Relaxed structures: MgIrAgIn

The Ag and Ir atoms of MgIrAgIn were arranged in different patterns on the sites that they share. All patterns used one cell of 16 atoms with 8 of these sites, and the atoms and the lattice relaxed.

MgIrAgIn (F-43m), relaxed in PBEsol (VASP):
{"group": "F-43m", "cell": {"a": 6.451}, "sites": [["Ag", "4c", 0.25, 0.25, 0.25], ["In", "4b", 0, 0, 0.5], ["Ir", "4d", 0.25, 0.25, 0.75], ["Mg", "4a", 0, 0, 0]]}

MgIrAgIn (P-42m), relaxed in PBEsol (VASP):
{"group": "P-42m", "cell": {"a": 6.168, "c": 7.06}, "sites": [["Ag", "1a", 0, 0, 0], ["Ag", "1b", 0.5, 0.5, 0.5], ["Ag", "2f", 0, 0.5, 0.5], ["In", "4n", 0.2503, 0.2503, 0.2403], ["Ir", "1c", 0, 0, 0.5], ["Ir", "1d", 0.5, 0.5, 0], ["Ir", "2e", 0, 0.5, 0], ["Mg", "4n", 0.2492, 0.2492, 0.7628]]}

MgIrAgIn (P42/mmc), relaxed in r2SCAN (VASP):
{"group": "P4_2/mmc", "cell": {"a": 4.66, "c": 6.252}, "sites": [["Ag", "2f", 0.5, 0.5, 0.25], ["In", "2d", 0, 0.5, 0.5], ["Ir", "2e", 0, 0, 0.25], ["Mg", "2c", 0, 0.5, 0]]}

MgIrAgIn (P42/mmc), relaxed in PBEsol (VASP):
{"group": "P4_2/mmc", "cell": {"a": 4.645, "c": 6.198}, "sites": [["Ag", "2f", 0.5, 0.5, 0.25], ["In", "2d", 0, 0.5, 0.5], ["Ir", "2e", 0, 0, 0.25], ["Mg", "2c", 0, 0.5, 0]]}

MgIrAgIn (P-43m), relaxed in PBEsol (VASP):
{"group": "P-43m", "cell": {"a": 6.455}, "sites": [["Ag", "1a", 0, 0, 0], ["Ag", "3d", 0, 0, 0.5], ["In", "4e", 0.256, 0.256, 0.744], ["Ir", "1b", 0.5, 0.5, 0.5], ["Ir", "3c", 0, 0.5, 0.5], ["Mg", "4e", 0.259, 0.259, 0.259]]}
